Trigonal Na2SrGeCl6 from first principles

Na2SrGeCl6 was modelled from Li2PbGeCl6 (R3) by replacing Li by Ag, then replacing Pb by Sr, then replacing Ag by Na.

We optimised the atoms and lattice with plane-wave r2SCAN in our DFT code, keeping the symmetry. We then ran G0W0@HSE06 (VASP) on the result. For comparison we relaxed it with PBEsol (our DFT code).

Computing times, on virtual CPUs of a shared Intel Xeon server
Method | k-points | One run
r2SCAN (our DFT code) | 4×4×4 | 51 s on 1 CPU
PBEsol (our DFT code) | 4×4×4 | 38 s on 1 CPU
HSE06 (our DFT code) | 2×2×2 | 50 s on 1 CPU
DD-r2SCANH (our DFT code) | 3×3×3 | 81 s on 2 CPUs
G0W0@HSE06 (VASP) | 2×2×2 | not given
evGW0@PBEsol (VASP) | 2×2×2 | not given
One run is the wall time to compute the 10-atom cell from scratch, at fixed geometry with those k-points, plus any analysis of its bands, orbitals and charges, which differs between methods. One run of DD-r2SCANH (our DFT code) leaves out the run for its permittivity. Semilocal runs correct the energies, forces and stresses of HSE06 (our DFT code) for a coarse k-mesh, and a single run's time leaves them out.

The G0W0@HSE06 gap is rough, as its basis and k-mesh aren't fully converged.

The crystal is trigonal (R3). Its primitive cell in POSCAR format:
Na2SrGeCl6
1.0
3.5279 2.0368 6.2574
-3.5279 2.0368 6.2574
0 -4.0737 6.2574
Na Cl Ge Sr
2 6 1 1
Direct
0.01 0.01 0.01
0.5181 0.5181 0.5181
0.5985 0.9225 0.2201
0.9225 0.2201 0.5985
0.2201 0.5985 0.9225
0.3982 0.1242 0.7031
0.1242 0.7031 0.3982
0.7031 0.3982 0.1242
0.3195 0.3195 0.3195
0.8114 0.8114 0.8114

Na has 6 Cl at 2.74 to 2.90 Å; Sr has 6 Cl at 2.88 to 2.92 Å; Ge has 6 Cl at 2.64 to 2.75 Å.

Property | Method and value
Band gap (eV) | r2SCAN gives 4.48, G0W0@HSE06 gives 6.52, PBEsol gives 4.04
Formation energy (eV/atom) | r2SCAN gives −1.915, PBEsol gives −1.735
Volume per atom (Å³) | r2SCAN gives 26.98, PBEsol gives 26.51
Mean static permittivity | r2SCAN gives 13.4, PBEsol gives 11.1
Bulk modulus (GPa) | PBEsol gives 26
Mean electronic permittivity | r2SCAN gives 3.01, PBEsol gives 3.22

In r2SCAN the gap is direct; the valence edge is mainly Cl p and Ge s. The self-consistent evGW0@PBEsol in the program VASP gives a band gap of 6.27 eV.

At 0 K, r2SCAN finds no imaginary vibration at the zone centre.